Relaxed structures: TiTaW2

Films of TiTaW2 with (110) faces were cut to different thicknesses. Each has the bulk's composition, and bare surfaces. The in-plane lattice was held at the bulk's, and all atoms relaxed.

TiTaW2 (F-43m), relaxed in r2SCAN:
{"group": "F-43m", "cell": {"a": 6.397}, "sites": [["Ta", "4c", 0.25, 0.25, 0.25], ["Ti", "4a", 0, 0, 0], ["W", "4b", 0, 0, 0.5], ["W", "4d", 0.25, 0.25, 0.75]]}

TiTaW2 (F-43m), relaxed in r2SCAN+SOC:
{"group": "F-43m", "cell": {"a": 6.398}, "sites": [["Ta", "4c", 0.25, 0.25, 0.25], ["Ti", "4a", 0, 0, 0], ["W", "4b", 0, 0, 0.5], ["W", "4d", 0.25, 0.25, 0.75]]}

The (110) surface of TiTaW2 (F-43m), 4.5 Å film, relaxed in r2SCAN:
8
Lattice="6.3967 0 0 0 4.5232 0 0 0 15.2469" pbc="T T F"
Ti 3.106 2.262 6.395
Ta 4.898 0 6.464
W 1.505 0 6.731
W 0.085 2.262 6.706
W 3.283 0 8.541
W 4.704 2.262 8.516
Ta 1.7 2.262 8.783
Ti 6.305 0 8.852

The (110) surface of TiTaW2 (F-43m), 4.5 Å film, relaxed in PBEsol:
8
Lattice="6.3547 0 0 0 4.4935 0 0 0 15.2469" pbc="T T F"
Ti 3.094 2.247 6.413
Ta 4.864 0 6.473
W 1.494 0 6.731
W 0.08 2.247 6.705
W 3.257 0 8.541
W 4.672 2.247 8.515
Ti 6.271 0 8.834
Ta 1.687 2.247 8.774

The (110) surface of TiTaW2 (F-43m), 6.7 Å film, relaxed in r2SCAN:
12
Lattice="6.3967 0 0 0 4.5232 0 0 0 17.4938" pbc="T T F"
Ti 3.18 2.262 6.445
Ta 4.811 0 6.47
W 1.583 0 6.612
W 0.003 2.262 6.62
Ti 0.001 0 8.747
W 3.223 0 8.747
Ta 1.608 2.262 8.747
W 4.8 2.262 8.747
W 1.583 0 10.882
W 0.003 2.262 10.874
Ta 4.811 0 11.024
Ti 3.18 2.262 11.048

The (110) surface of TiTaW2 (F-43m), 6.7 Å film, relaxed in PBEsol:
12
Lattice="6.3547 0 0 0 4.4935 0 0 0 17.4938" pbc="T T F"
Ta 4.782 0 6.489
Ti 3.16 2.247 6.463
W 1.566 0 6.618
W 0.008 2.247 6.622
W 3.201 0 8.747
Ti 6.353 0 8.747
Ta 1.599 2.247 8.747
W 4.766 2.247 8.747
W 1.566 0 10.875
W 0.008 2.247 10.871
Ta 4.782 0 11.004
Ti 3.16 2.247 11.031

The (110) surface of TiTaW2 (F-43m), 9.0 Å film, relaxed in r2SCAN:
16
Lattice="6.3967 0 0 0 4.5232 0 0 0 19.7407" pbc="T T F"
Ti 3.165 2.262 6.45
Ta 4.822 0 6.482
W 1.565 0 6.628
W 0.014 2.262 6.638
W 3.215 0 8.718
W 4.802 2.262 8.717
Ti 0.004 0 8.763
Ta 1.604 2.262 8.754
W 1.603 0 11.024
Ta 4.802 0 10.986
W 0.016 2.262 11.023
Ti 3.202 2.262 10.978
W 3.213 0 13.102
W 4.763 2.262 13.113
Ti 6.363 0 13.291
Ta 1.624 2.262 13.259

The (110) surface of TiTaW2 (F-43m), 9.0 Å film, relaxed in PBEsol:
16
Lattice="6.3547 0 0 0 4.4935 0 0 0 19.7407" pbc="T T F"
Ta 4.787 0 6.509
Ti 3.147 2.247 6.48
W 1.555 0 6.646
W 0.015 2.247 6.654
W 3.192 0 8.724
W 4.77 2.247 8.724
Ti 0.003 0 8.765
Ta 1.595 2.247 8.763
W 1.592 0 11.017
Ta 4.773 0 10.978
W 0.015 2.247 11.017
Ti 3.18 2.247 10.976
W 3.192 0 13.087
W 4.733 2.247 13.094
Ta 1.609 2.247 13.232
Ti 6.324 0 13.261

The (110) surface of TiTaW2 (F-43m), 11.2 Å film, relaxed in r2SCAN:
20
Lattice="6.3967 0 0 0 4.5232 0 0 0 21.9875" pbc="T T F"
Ti 3.158 2.262 6.444
Ta 4.828 0 6.476
W 1.562 0 6.617
W 0.011 2.262 6.629
W 3.211 0 8.727
W 4.799 2.262 8.719
Ti 0 0 8.751
Ta 1.605 2.262 8.751
W 1.614 0 10.994
Ta 4.796 0 10.994
W 0.001 2.262 10.994
Ti 3.215 2.262 10.994
Ti 0 0 13.237
Ta 1.605 2.262 13.237
W 3.211 0 13.261
W 4.799 2.262 13.269
W 1.562 0 15.37
W 0.011 2.262 15.358
Ta 4.828 0 15.512
Ti 3.158 2.262 15.543

The (110) surface of TiTaW2 (F-43m), 11.2 Å film, relaxed in PBEsol:
20
Lattice="6.3547 0 0 0 4.4935 0 0 0 21.9875" pbc="T T F"
Ta 4.793 0 6.508
Ti 3.14 2.247 6.478
W 1.55 0 6.64
W 0.013 2.247 6.65
W 3.19 0 8.743
W 4.768 2.247 8.735
Ti 0 0 8.764
Ta 1.595 2.247 8.766
W 1.601 0 10.994
Ta 4.767 0 10.994
W 0.003 2.247 10.994
Ti 3.194 2.247 10.994
Ti 0 0 13.223
W 3.19 0 13.244
Ta 1.595 2.247 13.221
W 4.768 2.247 13.252
W 1.55 0 15.348
W 0.013 2.247 15.338
Ta 4.793 0 15.48
Ti 3.14 2.247 15.509

The (110) surface of TiTaW2 (F-43m), 11.2 Å film, relaxed in r2SCAN+SOC:
20
Lattice="6.3984 0 0 0 4.5243 0 0 0 21.9875" pbc="T T F"
Ti 3.159 2.262 6.44
Ta 4.829 0 6.476
W 1.561 0 6.619
W 0.011 2.262 6.627
W 3.213 0 8.726
Ta 1.606 2.262 8.748
W 4.8 2.262 8.717
Ti 0 0 8.752
W 1.614 0 10.994
Ta 4.798 0 10.994
W 0.002 2.262 10.994
Ti 3.217 2.262 10.994
Ti 0 0 13.236
Ta 1.606 2.262 13.24
W 3.213 0 13.261
W 4.8 2.262 13.27
W 1.561 0 15.369
W 0.011 2.262 15.361
Ta 4.829 0 15.512
Ti 3.159 2.262 15.548
